Relaxed structures: MgSc

In MgSc, a fraction x of the Sc atoms was replaced by Ag. Every composition used one cell of 8 atoms with 4 of these sites, and the atoms and the lattice relaxed.

MgSc (Pm-3m), relaxed in r2SCAN (VASP):
{"group": "Pm-3m", "cell": {"a": 3.597}, "sites": [["Mg", "1b", 0.5, 0.5, 0.5], ["Sc", "1a", 0, 0, 0]]}

MgSc (Pm-3m), relaxed in r2SCAN-L (VASP):
{"group": "Pm-3m", "cell": {"a": 3.572}, "sites": [["Mg", "1b", 0.5, 0.5, 0.5], ["Sc", "1a", 0, 0, 0]]}

Mg4Sc3Ag (Im-3m), unstable to distortion according to a learned potential, relaxed in r2SCAN (VASP):
{"group": "Im-3m", "cell": {"a": 7.074}, "sites": [["Ag", "2a", 0, 0, 0], ["Mg", "8c", 0.25, 0.25, 0.25], ["Sc", "6b", 0, 0, 0.5]]}

Mg4Sc3Ag (Im-3m), unstable to distortion according to a learned potential, relaxed in PBEsol (VASP):
{"group": "Im-3m", "cell": {"a": 7.012}, "sites": [["Ag", "2a", 0, 0, 0], ["Mg", "8c", 0.25, 0.25, 0.25], ["Sc", "6b", 0, 0, 0.5]]}

Mg4Sc3Ag (Im-3m), unstable to distortion according to a learned potential, relaxed in r2SCAN-L (VASP):
{"group": "Im-3m", "cell": {"a": 7.042}, "sites": [["Ag", "2a", 0, 0, 0], ["Mg", "8c", 0.25, 0.25, 0.25], ["Sc", "6b", 0, 0, 0.5]]}

Mg2ScAg (P4/mmm), relaxed in r2SCAN (VASP):
{"group": "P4/mmm", "cell": {"a": 4.186, "c": 4.702}, "sites": [["Ag", "1a", 0, 0, 0], ["Mg", "2e", 0, 0.5, 0.5], ["Sc", "1c", 0.5, 0.5, 0]]}

Mg2ScAg (P4/mmm), relaxed in PBEsol (VASP):
{"group": "P4/mmm", "cell": {"a": 4.167, "c": 4.644}, "sites": [["Ag", "1a", 0, 0, 0], ["Mg", "2e", 0, 0.5, 0.5], ["Sc", "1c", 0.5, 0.5, 0]]}

Mg2ScAg (P4/mmm), relaxed in r2SCAN-L (VASP):
{"group": "P4/mmm", "cell": {"a": 4.194, "c": 4.663}, "sites": [["Ag", "1a", 0, 0, 0], ["Mg", "2e", 0, 0.5, 0.5], ["Sc", "1c", 0.5, 0.5, 0]]}

Mg4ScAg3 (Im-3m), relaxed in PBEsol (VASP):
{"group": "Im-3m", "cell": {"a": 6.73}, "sites": [["Ag", "6b", 0, 0, 0.5], ["Mg", "8c", 0.25, 0.25, 0.25], ["Sc", "2a", 0, 0, 0]]}

Mg4ScAg3 (Im-3m), relaxed in r2SCAN-L (VASP):
{"group": "Im-3m", "cell": {"a": 6.785}, "sites": [["Ag", "6b", 0, 0, 0.5], ["Mg", "8c", 0.25, 0.25, 0.25], ["Sc", "2a", 0, 0, 0]]}

MgAg (Pm-3m), relaxed in r2SCAN (VASP):
{"group": "Pm-3m", "cell": {"a": 3.299}, "sites": [["Ag", "1a", 0, 0, 0], ["Mg", "1b", 0.5, 0.5, 0.5]]}

MgAg (Pm-3m), relaxed in r2SCAN-L (VASP):
{"group": "Pm-3m", "cell": {"a": 3.311}, "sites": [["Ag", "1a", 0, 0, 0], ["Mg", "1b", 0.5, 0.5, 0.5]]}
